Crystal record: Fe3AuSi6 (R-3m)

The starting structure is that of Ni3AuSi6 (R-3m), with Ni replaced by Fe.

Method
VASP relaxed the atoms and the lattice in PBE, with PBE PAW potentials (Si, Fe_pv, Au), a 520 eV cutoff, Gaussian smearing of 0.1 eV and 8×8×8 k-points along the computed cell's own vectors. The spins are collinear and spin–orbit coupling is left out, so no moment has an orbital part. An atom's moment is the part within a sphere round it, so the atoms' moments needn't add up to the cell's.

Computing times, on virtual CPUs of a shared Intel Xeon server
Method | k-points | Work | Runs | Total CPU time
PBE (VASP) | 8×8×8 | 1 cell of 10 atoms, relaxed | 7 | 7.5 h
A total includes any relaxation, mostly from another method's geometry, and further runs for band edges, spin states, other properties or references, whose cells and meshes can differ.

A machine-learned potential finds that the relaxed structure, once disturbed, distorts and gains about 64 meV per atom or more. The PBE formation energy is against the pure elements, each relaxed by the same method, and has no fitted corrections. In a test on known compounds, such values lay typically 0.05 eV per atom from measured enthalpies, and over 0.18 in one case of ten. It doesn't show whether the crystal is stable against other compounds.

Results
Property | Method and value
Net spin moment of the 10-atom cell | PBE gives 0.00 μB
Formation energy | PBE gives −0.221 eV/atom
Volume | PBE gives 13.88 Å³ per atom

In PBE the state given has no atom with a moment of 0.1 μB or more, and no gap or one of under 0.1 eV. Its spins started with sizes of 3 μB on Fe. The crystal was first relaxed from a start with parallel spins, and two other patterns of signs were then tried at that geometry. Both ended with much the same moments as the first. An order that wasn't tried may lie lower. The relaxation kept the symmetry of the atoms and their starting spins. Any distortions of under 0.02 Å were then averaged out.

Structure
The crystal is trigonal (R-3m). Its 10-atom cell in JSON:
{"lattice_angstrom": [[-3.6697, 0.0, 0.0], [1.8349, -3.1781, 0.0], [1.8349, 1.0594, 11.899]], "species": ["Si", "Si", "Si", "Si", "Si", "Si", "Fe", "Fe", "Fe", "Au"], "fractional": [[0.5702, 0.2851, 0.8553], [0.4298, 0.7149, 0.1447], [0.8672, 0.4336, 0.3007], [0.1328, 0.5664, 0.6993], [0.2769, 0.1385, 0.4154], [0.7231, 0.8615, 0.5846], [0.0, 0.5, 0.5], [0.1453, 0.0727, 0.218], [0.8547, 0.9273, 0.782], [0.0, 0.0, 0.0]]}

Spin moments in μB, in the same order of atoms:
PBE: 0.00 0.00 0.00 0.00 0.00 0.00 0.00 0.00 0.00 0.00